Relaxed structures: CdAs2

In CdAs2, one Cd atom in 8 was replaced by Cu, Zn or Au. All runs used one cell of 24 atoms, in which the atoms and the lattice relaxed.

CdAs2 (I4122), relaxed in SG4 (VASP):
{"group": "I4_122", "cell": {"a": 7.943, "c": 4.662}, "sites": [["As", "8f", 0.0583, 0.25, 0.625], ["Cd", "4a", 0, 0, 0]]}

Cu substituting for Cd in CdAs2 (I4122), 1 in 8, relaxed in r2SCAN (VASP):
{"group": "I222", "cell": {"a": 9.309, "b": 11.24, "c": 11.365}, "sites": [["As", "8k", 0.061, 0.1583, 0.5948], ["As", "8k", 0.0625, 0.342, 0.9058], ["As", "8k", 0.1735, 0.1449, 0.9142], ["As", "8k", 0.1905, 0.3471, 0.598], ["Cd", "2b", 0, 0.5, 0.5], ["Cd", "4f", 0.2492, 0, 0.5], ["Cd", "8k", 0.1326, 0.2614, 0.2564], ["Cu", "2a", 0, 0, 0]]}

Cu substituting for Cd in CdAs2 (I4122), 1 in 8, relaxed in PBEsol (GPAW):
{"group": "I222", "cell": {"a": 9.203, "b": 11.084, "c": 11.185}, "sites": [["As", "8k", 0.0606, 0.157, 0.5973], ["As", "8k", 0.0629, 0.3447, 0.9036], ["As", "8k", 0.172, 0.1428, 0.9109], ["As", "8k", 0.1922, 0.3494, 0.5996], ["Cd", "2b", 0, 0.5, 0.5], ["Cd", "4f", 0.2476, 0, 0.5], ["Cd", "8k", 0.1327, 0.2648, 0.2565], ["Cu", "2a", 0, 0, 0]]}

Cu substituting for Cd in CdAs2 (I4122), 1 in 8, relaxed in SG4 (VASP):
{"group": "I222", "cell": {"a": 9.201, "b": 11.064, "c": 11.171}, "sites": [["As", "8k", 0.0604, 0.1577, 0.5974], ["As", "8k", 0.0631, 0.3448, 0.9036], ["As", "8k", 0.1709, 0.1423, 0.9113], ["As", "8k", 0.1932, 0.3497, 0.5999], ["Cd", "2b", 0, 0.5, 0.5], ["Cd", "4f", 0.2468, 0, 0.5], ["Cd", "8k", 0.1331, 0.2668, 0.257], ["Cu", "2a", 0, 0, 0]]}

Cu substituting for Cd in CdAs2 (I4122), 1 in 8, relaxed in LDA (SIESTA):
{"group": "I222", "cell": {"a": 9.207, "b": 11.01, "c": 11.097}, "sites": [["As", "8k", 0.06, 0.156, 0.5992], ["As", "8k", 0.0635, 0.3467, 0.9023], ["As", "8k", 0.1717, 0.1416, 0.9093], ["As", "8k", 0.1928, 0.3509, 0.6013], ["Cd", "2b", 0, 0.5, 0.5], ["Cd", "4f", 0.246, 0, 0.5], ["Cd", "8k", 0.1324, 0.2674, 0.2564], ["Cu", "2a", 0, 0, 0]]}

Zn substituting for Cd in CdAs2 (I4122), 1 in 8, relaxed in r2SCAN (VASP):
{"group": "I222", "cell": {"a": 9.349, "b": 11.247, "c": 11.398}, "sites": [["As", "8k", 0.0621, 0.3426, 0.9059], ["As", "8k", 0.0623, 0.1581, 0.5941], ["As", "8k", 0.1792, 0.1485, 0.91], ["As", "8k", 0.1904, 0.3472, 0.5965], ["Cd", "2b", 0, 0.5, 0.5], ["Cd", "4f", 0.2494, 0, 0.5], ["Cd", "8k", 0.1288, 0.2559, 0.2537], ["Zn", "2a", 0, 0, 0]]}

Zn substituting for Cd in CdAs2 (I4122), 1 in 8, relaxed in PBEsol (GPAW):
{"group": "I222", "cell": {"a": 9.252, "b": 11.097, "c": 11.233}, "sites": [["As", "8k", 0.0622, 0.3449, 0.9038], ["As", "8k", 0.0622, 0.1564, 0.5962], ["As", "8k", 0.1792, 0.1468, 0.9078], ["As", "8k", 0.1909, 0.3495, 0.5986], ["Cd", "2b", 0, 0.5, 0.5], ["Cd", "4f", 0.2488, 0, 0.5], ["Cd", "8k", 0.1289, 0.2569, 0.2538], ["Zn", "2a", 0, 0, 0]]}

Zn substituting for Cd in CdAs2 (I4122), 1 in 8, relaxed in SG4 (VASP):
{"group": "I222", "cell": {"a": 9.25, "b": 11.083, "c": 11.228}, "sites": [["As", "8k", 0.0621, 0.1569, 0.5962], ["As", "8k", 0.0623, 0.3449, 0.9039], ["As", "8k", 0.1786, 0.1465, 0.9082], ["As", "8k", 0.1914, 0.3497, 0.5988], ["Cd", "2b", 0, 0.5, 0.5], ["Cd", "4f", 0.2484, 0, 0.5], ["Cd", "8k", 0.1292, 0.258, 0.2541], ["Zn", "2a", 0, 0, 0]]}

Zn substituting for Cd in CdAs2 (I4122), 1 in 8, relaxed in LDA (SIESTA):
{"group": "I222", "cell": {"a": 9.256, "b": 11.03, "c": 11.154}, "sites": [["As", "8k", 0.0619, 0.1553, 0.5978], ["As", "8k", 0.0625, 0.347, 0.9025], ["As", "8k", 0.1792, 0.1459, 0.9063], ["As", "8k", 0.1912, 0.351, 0.6001], ["Cd", "2b", 0, 0.5, 0.5], ["Cd", "4f", 0.2478, 0, 0.5], ["Cd", "8k", 0.1287, 0.2579, 0.2535], ["Zn", "2a", 0, 0, 0]]}

Au substituting for Cd in CdAs2 (I4122), 1 in 8, relaxed in r2SCAN (VASP):
{"group": "I222", "cell": {"a": 9.402, "b": 11.342, "c": 11.37}, "sites": [["As", "8k", 0.0602, 0.1549, 0.595], ["As", "8k", 0.0629, 0.3422, 0.9064], ["As", "8k", 0.1822, 0.1507, 0.9145], ["As", "8k", 0.1849, 0.3435, 0.5985], ["Au", "2a", 0, 0, 0], ["Cd", "2b", 0, 0.5, 0.5], ["Cd", "4f", 0.2491, 0.5, 0], ["Cd", "8k", 0.1287, 0.2526, 0.2529]]}

Au substituting for Cd in CdAs2 (I4122), 1 in 8, relaxed in PBEsol (GPAW):
{"group": "I222", "cell": {"a": 9.303, "b": 11.193, "c": 11.201}, "sites": [["As", "8k", 0.0604, 0.4029, 0.153], ["As", "8k", 0.0632, 0.0959, 0.3448], ["As", "8k", 0.182, 0.0898, 0.1494], ["As", "8k", 0.1859, 0.4008, 0.3453], ["Au", "2a", 0, 0, 0], ["Cd", "2b", 0, 0.5, 0.5], ["Cd", "4f", 0.2498, 0, 0.5], ["Cd", "8k", 0.1283, 0.2526, 0.7458]]}

Au substituting for Cd in CdAs2 (I4122), 1 in 8, relaxed in SG4 (VASP):
{"group": "I222", "cell": {"a": 9.297, "b": 11.182, "c": 11.185}, "sites": [["As", "8k", 0.06, 0.1532, 0.5972], ["As", "8k", 0.0632, 0.3445, 0.9042], ["As", "8k", 0.181, 0.1486, 0.9113], ["As", "8k", 0.1859, 0.3453, 0.5998], ["Au", "2a", 0, 0, 0], ["Cd", "2b", 0, 0.5, 0.5], ["Cd", "4f", 0.25, 0.5, 0], ["Cd", "8k", 0.129, 0.2558, 0.2532]]}

Au substituting for Cd in CdAs2 (I4122), 1 in 8, relaxed in LDA (SIESTA):
{"group": "I222", "cell": {"a": 9.317, "b": 11.103, "c": 11.121}, "sites": [["As", "8k", 0.0604, 0.4013, 0.1518], ["As", "8k", 0.0633, 0.0973, 0.3468], ["As", "8k", 0.1823, 0.092, 0.1485], ["As", "8k", 0.1864, 0.3996, 0.3469], ["Au", "2a", 0, 0, 0], ["Cd", "2b", 0, 0.5, 0.5], ["Cd", "4f", 0.2494, 0.5, 0], ["Cd", "8k", 0.1277, 0.2522, 0.7452]]}
